Relaxed structures: GeSi7

One point defect at a time was put into GeSi7: Si vacancy (site 7 of 7); Ge vacancy; Si interstitial. The perfect cell has 32 atoms. Its lattice was held, and the atoms relaxed.

GeSi7 (Pmn21), relaxed in r2SCAN (VASP):
{"group": "Pmn2_1", "cell": {"a": 3.866, "b": 15.458, "c": 5.462}, "sites": [["Ge", "2a", 0, 0.0638, 0.5015], ["Si", "2a", 0, 0.1906, 0.2472], ["Si", "2a", 0, 0.3141, 0.4995], ["Si", "2a", 0, 0.4381, 0.2479], ["Si", "2a", 0, 0.5622, 0.4991], ["Si", "2a", 0, 0.6863, 0.2477], ["Si", "2a", 0, 0.81, 0.5005], ["Si", "2a", 0, 0.9352, 0.2567]]}

GeSi7 (Pmn21), relaxed in PBEsol (GPAW):
{"group": "Pmn2_1", "cell": {"a": 3.869, "b": 15.47, "c": 5.465}, "sites": [["Ge", "2a", 0, 0.064, 0.5013], ["Si", "2a", 0, 0.191, 0.2469], ["Si", "2a", 0, 0.3143, 0.4996], ["Si", "2a", 0, 0.4382, 0.2477], ["Si", "2a", 0, 0.5621, 0.4992], ["Si", "2a", 0, 0.6861, 0.2474], ["Si", "2a", 0, 0.8096, 0.5005], ["Si", "2a", 0, 0.9349, 0.2574]]}

A neutral Si vacancy (site 7 of 7) in GeSi7 (Pmn21), 32-atom cell, relaxed in r2SCAN (VASP):
31
Lattice="-3.8659 0 -5.4619 3.8659 0 -5.4619 0 -15.4583 0" pbc="T T T"
Ge 0.093 -14.466 -8.316
Si -0.006 -2.943 -8.167
Si -0.034 -10.734 -8.085
Si -0.008 -6.837 -8.122
Si 0.019 -0.952 -6.897
Si -0.002 -4.88 -6.78
Si -0.05 -12.67 -6.716
Si -0.009 -8.781 -6.744
Si 1.933 -12.591 -5.452
Ge 1.933 -1.014 -5.48
Ge -1.933 -0.706 -5.457
Si -1.933 -8.867 -5.352
Si 1.933 -8.77 -5.391
Si -1.933 -4.862 -5.403
Si 1.933 -4.9 -5.418
Si -1.933 -12.996 -5.236
Si 1.933 -14.503 -4.125
Si 1.933 -2.968 -4.066
Si -1.933 -2.838 -4.078
Si -1.933 -10.889 -3.962
Si 1.933 -10.702 -4.027
Si -1.933 -6.854 -4.026
Si 1.933 -6.83 -4.038
Ge -0.093 -14.466 -2.854
Si 0.008 -6.837 -2.66
Si 0.006 -2.943 -2.705
Si 0.034 -10.734 -2.623
Si -0.019 -0.952 -1.435
Si 0.05 -12.67 -1.254
Si 0.009 -8.781 -1.282
Si 0.002 -4.88 -1.318

A neutral Si vacancy (site 7 of 7) in GeSi7 (Pmn21), 32-atom cell, relaxed in PBEsol (GPAW):
31
Lattice="-3.8694 0 -5.4646 3.8694 0 -5.4646 0 -15.4703 0" pbc="T T T"
Ge 0.196 -14.417 -8.372
Si 0.006 -2.924 -8.193
Si -0.039 -10.776 -8.057
Si -0.005 -6.846 -8.126
Si 0.041 -0.913 -6.945
Si 0.004 -4.871 -6.803
Si -0.082 -12.707 -6.664
Si -0.008 -8.797 -6.744
Ge 1.935 -0.985 -5.48
Ge -1.935 -0.606 -5.518
Si 1.935 -12.6 -5.445
Si 1.935 -8.785 -5.381
Si 1.935 -4.898 -5.425
Si -1.935 -4.848 -5.42
Si -1.935 -8.919 -5.337
Si -1.935 -13.221 -5.099
Si 1.935 -14.495 -4.084
Si 1.935 -2.957 -4.081
Si -1.935 -2.784 -4.135
Si -1.935 -10.978 -3.95
Si 1.935 -10.717 -4.01
Si -1.935 -6.867 -4.043
Si 1.935 -6.833 -4.044
Ge -0.196 -14.417 -2.908
Si 0.005 -6.846 -2.661
Si -0.006 -2.924 -2.728
Si 0.039 -10.776 -2.592
Si -0.041 -0.913 -1.48
Si 0.008 -8.797 -1.279
Si -0.004 -4.871 -1.338
Si 0.082 -12.707 -1.199

A neutral Ge vacancy in GeSi7 (Pmn21), 32-atom cell, relaxed in r2SCAN (VASP):
31
Lattice="-3.8659 0 -5.4619 3.8659 0 -5.4619 0 -15.4583 0" pbc="T T T"
Ge 0.106 -14.337 -8.314
Si -0.004 -2.799 -8.173
Si -0.034 -10.618 -8.079
Si -0.008 -6.708 -8.123
Si -0.003 -0.82 -6.877
Si 0.003 -4.741 -6.789
Si -0.053 -12.556 -6.707
Si -0.008 -8.656 -6.745
Ge 1.933 -0.877 -5.474
Si -1.933 -0.603 -5.505
Si 1.933 -12.467 -5.446
Si -1.933 -8.75 -5.351
Si 1.933 -8.644 -5.389
Si 1.933 -4.767 -5.419
Si -1.933 -4.706 -5.412
Si -1.933 -12.961 -5.221
Si 1.933 -14.372 -4.11
Si 1.933 -2.833 -4.067
Si -1.933 -2.65 -4.099
Si -1.933 -10.798 -3.962
Si 1.933 -10.577 -4.022
Si -1.933 -6.719 -4.032
Si 1.933 -6.7 -4.04
Ge -0.106 -14.337 -2.852
Si 0.008 -6.708 -2.661
Si 0.004 -2.799 -2.711
Si 0.034 -10.618 -2.617
Si 0.003 -0.82 -1.415
Si 0.008 -8.656 -1.284
Si -0.003 -4.741 -1.327
Si 0.053 -12.556 -1.245

A neutral Ge vacancy in GeSi7 (Pmn21), 32-atom cell, relaxed in PBEsol (GPAW):
31
Lattice="-3.8694 0 -5.4646 3.8694 0 -5.4646 0 -15.4703 0" pbc="T T T"
Ge 0.206 -14.536 -8.368
Si 0.002 -10.645 -8.179
Si -0.006 -6.702 -8.125
Si -0.036 -2.756 -8.07
Si 0.031 -12.621 -6.864
Si 0.005 -8.685 -6.805
Si -0.005 -4.741 -6.754
Si -0.11 -0.804 -6.709
Si -1.935 -12.956 -5.511
Si 1.935 -12.54 -5.47
Ge 1.935 -0.911 -5.452
Si -1.935 -8.741 -5.416
Si 1.935 -8.666 -5.42
Si 1.935 -4.771 -5.385
Si -1.935 -4.616 -5.345
Si -1.935 -0.218 -5.148
Si 1.935 -14.435 -4.072
Si -1.935 -10.838 -4.123
Si 1.935 -10.62 -4.081
Si -1.935 -6.691 -4.05
Si 1.935 -6.725 -4.048
Si 1.935 -2.845 -4.01
Si -1.935 -2.517 -3.975
Ge -0.206 -14.536 -2.903
Si -0.002 -10.645 -2.715
Si 0.006 -6.702 -2.661
Si 0.036 -2.756 -2.605
Si -0.031 -12.621 -1.399
Si -0.005 -8.685 -1.341
Si 0.005 -4.741 -1.29
Si 0.11 -0.804 -1.245

A neutral Si interstitial in GeSi7 (Pmn21), 32-atom cell, relaxed in r2SCAN (VASP):
33
Lattice="-3.8659 0 -5.4619 3.8659 0 -5.4619 0 -15.4583 0" pbc="T T T"
Ge 0.046 -14.549 -8.198
Si 0.123 -10.593 -8.222
Si 0.016 -6.76 -8.217
Si 0.011 -2.971 -8.185
Si -0.063 -12.541 -6.919
Si 0.02 -8.666 -6.85
Si 0.015 -4.872 -6.808
Si 0.005 -1.057 -6.838
Si 2.078 -11.471 -6.366
Si -1.909 -8.687 -5.491
Si 1.97 -8.58 -5.532
Si -1.915 -4.883 -5.453
Si 1.938 -4.845 -5.451
Si -1.867 -12.551 -5.417
Ge 1.902 -1.059 -5.41
Ge -1.917 -1.041 -5.434
Si 0.885 -12.608 -4.64
Si 2.045 -10.454 -4.156
Si -1.88 -14.511 -4.11
Si -1.834 -10.598 -4.123
Si -1.903 -6.794 -4.089
Si 1.944 -6.728 -4.086
Si -1.913 -2.992 -4.052
Si 1.908 -14.595 -4.019
Si 1.921 -2.985 -4.029
Si 0.129 -10.661 -2.822
Si 0.025 -6.795 -2.729
Si -0.001 -3.008 -2.684
Ge -0.019 -14.656 -2.619
Si 0.154 -12.582 -1.442
Si 0.038 -8.721 -1.394
Si 0.007 -4.907 -1.325
Si -0.025 -1.133 -1.287

A neutral Si interstitial in GeSi7 (Pmn21), 32-atom cell, relaxed in PBEsol (GPAW):
33
Lattice="-3.8694 0 -5.4646 3.8694 0 -5.4646 0 -15.4703 0" pbc="T T T"
Ge 0.055 -14.566 -8.222
Si 0.143 -10.602 -8.208
Si 0.017 -6.771 -8.217
Si 0.014 -2.985 -8.196
Si -0.05 -12.568 -6.917
Si 0.004 -1.066 -6.858
Si 0.015 -8.675 -6.842
Si 0.014 -4.883 -6.81
Si 2.068 -11.417 -6.396
Si -1.917 -8.694 -5.485
Si 1.963 -8.583 -5.519
Si -1.916 -4.893 -5.455
Si 1.937 -4.852 -5.451
Si -1.88 -12.549 -5.431
Ge 1.899 -1.054 -5.419
Ge -1.917 -1.044 -5.445
Si 0.831 -12.586 -4.618
Si 1.922 -14.568 -4.059
Si -1.865 -14.514 -4.129
Si -1.821 -10.605 -4.118
Si 2.07 -10.473 -4.146
Si -1.903 -6.802 -4.084
Si 1.942 -6.732 -4.073
Si -1.912 -3.001 -4.057
Si 1.923 -2.989 -4.031
Si 0.141 -10.662 -2.814
Si 0.021 -6.812 -2.719
Si -0.001 -3.027 -2.688
Ge -0.003 -14.676 -2.635
Si 0.128 -12.597 -1.441
Si 0.029 -8.738 -1.38
Si 0.005 -4.923 -1.318
Si -0.024 -1.149 -1.296
